Relaxed structures: Ta2WRu9

One point defect at a time was put into Ta2WRu9: W-on-Ru antisite (site 1 of 4); Ru vacancy (site 3 of 4); Ta vacancy. The perfect cell has 48 atoms. Its lattice was held, and the atoms relaxed.

Ta2WRu9 (P4/mmm), relaxed in r2SCAN:
{"group": "P4/mmm", "cell": {"a": 3.857, "c": 11.592}, "sites": [["Ru", "1b", 0, 0, 0.5], ["Ru", "2f", 0, 0.5, 0], ["Ru", "2g", 0, 0, 0.1687], ["Ru", "4i", 0, 0.5, 0.338], ["Ta", "2h", 0.5, 0.5, 0.166], ["W", "1d", 0.5, 0.5, 0.5]]}

A neutral W-on-Ru antisite (site 1 of 4) in Ta2WRu9 (P4/mmm), 48-atom cell, relaxed in r2SCAN:
{"group": "Immm", "cell": {"a": 7.715, "b": 7.715, "c": 23.183}, "sites": [["Ru", "2a", 0, 0, 0], ["Ru", "2b", 0, 0.5, 0.5], ["Ru", "2d", 0, 0.5, 0], ["Ru", "4i", 0, 0, 0.1691], ["Ru", "4i", 0, 0, 0.3311], ["Ru", "4j", 0, 0.5, 0.1701], ["Ru", "4j", 0, 0.5, 0.3308], ["Ru", "8l", 0, 0.2427, 0.4152], ["Ru", "8l", 0, 0.2445, 0.0846], ["Ru", "8l", 0, 0.2501, 0.2503], ["Ru", "8n", 0.2487, 0.2554, 0], ["Ru", "16o", 0.2495, 0.2513, 0.331], ["Ta", "8m", 0.2345, 0.5, 0.0873], ["Ta", "8m", 0.2441, 0.5, 0.4179], ["W", "2c", 0, 0, 0.5], ["W", "8m", 0.2461, 0, 0.2501]]}

A neutral W-on-Ru antisite (site 1 of 4) in Ta2WRu9 (P4/mmm), 48-atom cell, relaxed in PBEsol:
{"group": "Immm", "cell": {"a": 7.681, "b": 7.681, "c": 23.078}, "sites": [["Ru", "2a", 0, 0, 0], ["Ru", "2b", 0, 0.5, 0.5], ["Ru", "2c", 0, 0, 0.5], ["Ru", "4i", 0, 0, 0.1691], ["Ru", "4i", 0, 0, 0.3304], ["Ru", "4j", 0, 0.5, 0.1687], ["Ru", "4j", 0, 0.5, 0.331], ["Ru", "8l", 0, 0.2498, 0.2498], ["Ru", "8l", 0, 0.2546, 0.4156], ["Ru", "8l", 0, 0.2555, 0.0848], ["Ru", "8n", 0.249, 0.2458, 0.5], ["Ru", "16o", 0.2496, 0.2489, 0.1689], ["Ta", "8m", 0.2367, 0, 0.4132], ["Ta", "8m", 0.2452, 0, 0.0824], ["W", "2d", 0, 0.5, 0], ["W", "8m", 0.2466, 0.5, 0.2499]]}

A neutral Ru vacancy (site 3 of 4) in Ta2WRu9 (P4/mmm), 48-atom cell, relaxed in r2SCAN:
{"group": "Imm2", "cell": {"a": 7.715, "b": 7.715, "c": 23.183}, "sites": [["Ru", "2a", 0, 0, 0.0021], ["Ru", "2a", 0, 0, 0.1693], ["Ru", "2a", 0, 0, 0.3284], ["Ru", "2a", 0, 0, 0.501], ["Ru", "2a", 0, 0, 0.669], ["Ru", "2a", 0, 0, 0.8294], ["Ru", "2b", 0, 0.5, 0.3306], ["Ru", "2b", 0, 0.5, 0.4999], ["Ru", "2b", 0, 0.5, 0.6688], ["Ru", "2b", 0, 0.5, 0.8312], ["Ru", "2b", 0, 0.5, 0.9997], ["Ru", "4d", 0, 0.2491, 0.5845], ["Ru", "4d", 0, 0.2498, 0.0861], ["Ru", "4d", 0, 0.2501, 0.9156], ["Ru", "4d", 0, 0.2506, 0.7499], ["Ru", "4d", 0, 0.2507, 0.416], ["Ru", "4d", 0, 0.2528, 0.2485], ["Ru", "8e", 0.247, 0.2508, 0.1688], ["Ru", "8e", 0.2498, 0.2501, 0.3306], ["Ru", "8e", 0.2499, 0.251, 0.0002], ["Ta", "4c", 0.2472, 0.5, 0.5826], ["Ta", "4c", 0.2478, 0.5, 0.0833], ["Ta", "4c", 0.2486, 0, 0.4166], ["Ta", "4c", 0.2494, 0, 0.9177], ["W", "4c", 0.2477, 0.5, 0.7505], ["W", "4c", 0.2486, 0, 0.7506]]}

A neutral Ru vacancy (site 3 of 4) in Ta2WRu9 (P4/mmm), 48-atom cell, relaxed in PBEsol:
{"group": "Imm2", "cell": {"a": 7.681, "b": 7.681, "c": 23.078}, "sites": [["Ru", "2a", 0, 0, 0.0017], ["Ru", "2a", 0, 0, 0.169], ["Ru", "2a", 0, 0, 0.329], ["Ru", "2a", 0, 0, 0.5011], ["Ru", "2a", 0, 0, 0.6688], ["Ru", "2a", 0, 0, 0.8295], ["Ru", "2b", 0, 0.5, 0.3307], ["Ru", "2b", 0, 0.5, 0.4999], ["Ru", "2b", 0, 0.5, 0.6687], ["Ru", "2b", 0, 0.5, 0.8313], ["Ru", "2b", 0, 0.5, 0.9997], ["Ru", "4d", 0, 0.2486, 0.5844], ["Ru", "4d", 0, 0.2489, 0.0857], ["Ru", "4d", 0, 0.2501, 0.9156], ["Ru", "4d", 0, 0.2503, 0.7499], ["Ru", "4d", 0, 0.2506, 0.4161], ["Ru", "4d", 0, 0.2519, 0.2488], ["Ru", "8e", 0.2472, 0.2502, 0.1687], ["Ru", "8e", 0.2499, 0.2488, 0.5002], ["Ru", "8e", 0.25, 0.2504, 0.3307], ["Ta", "4c", 0.2467, 0.5, 0.0837], ["Ta", "4c", 0.2472, 0.5, 0.5827], ["Ta", "4c", 0.2487, 0, 0.4166], ["Ta", "4c", 0.2495, 0, 0.9176], ["W", "4c", 0.2483, 0.5, 0.7504], ["W", "4c", 0.2492, 0, 0.7502]]}

A neutral Ta vacancy in Ta2WRu9 (P4/mmm), 48-atom cell, relaxed in r2SCAN:
{"group": "I4mm", "cell": {"a": 7.715, "c": 23.183}, "sites": [["Ru", "8c", 0.2392, 0.2392, 0.3344], ["Ru", "8c", 0.2492, 0.2492, 0.9997], ["Ru", "8c", 0.2496, 0.2496, 0.6662], ["Ru", "8d", 0, 0.2393, 0.2529], ["Ru", "8d", 0, 0.2429, 0.4166], ["Ru", "8d", 0, 0.2471, 0.9183], ["Ru", "8d", 0, 0.2475, 0.7506], ["Ru", "8d", 0, 0.2514, 0.5815], ["Ru", "8d", 0, 0.2523, 0.0802], ["Ta", "2a", 0, 0, 0.1639], ["Ta", "2a", 0, 0, 0.6657], ["Ta", "2a", 0, 0, 0.8328], ["Ta", "4b", 0, 0.5, 0.1697], ["Ta", "4b", 0, 0.5, 0.333], ["W", "2a", 0, 0, 0.0016], ["W", "2a", 0, 0, 0.5025], ["W", "4b", 0, 0.5, 0.4966]]}

A neutral Ta vacancy in Ta2WRu9 (P4/mmm), 48-atom cell, relaxed in PBEsol:
{"group": "I4mm", "cell": {"a": 7.681, "c": 23.078}, "sites": [["Ru", "8c", 0.2398, 0.2398, 0.3343], ["Ru", "8c", 0.2493, 0.2493, 0.9997], ["Ru", "8c", 0.2495, 0.2495, 0.6662], ["Ru", "8d", 0, 0.2402, 0.2528], ["Ru", "8d", 0, 0.2434, 0.4166], ["Ru", "8d", 0, 0.2475, 0.9182], ["Ru", "8d", 0, 0.2478, 0.7506], ["Ru", "8d", 0, 0.2513, 0.5816], ["Ru", "8d", 0, 0.252, 0.0805], ["Ta", "2a", 0, 0, 0.1644], ["Ta", "2a", 0, 0, 0.6659], ["Ta", "2a", 0, 0, 0.8329], ["Ta", "4b", 0, 0.5, 0.1695], ["Ta", "4b", 0, 0.5, 0.333], ["W", "2a", 0, 0, 0.0013], ["W", "2a", 0, 0, 0.502], ["W", "4b", 0, 0.5, 0.497]]}
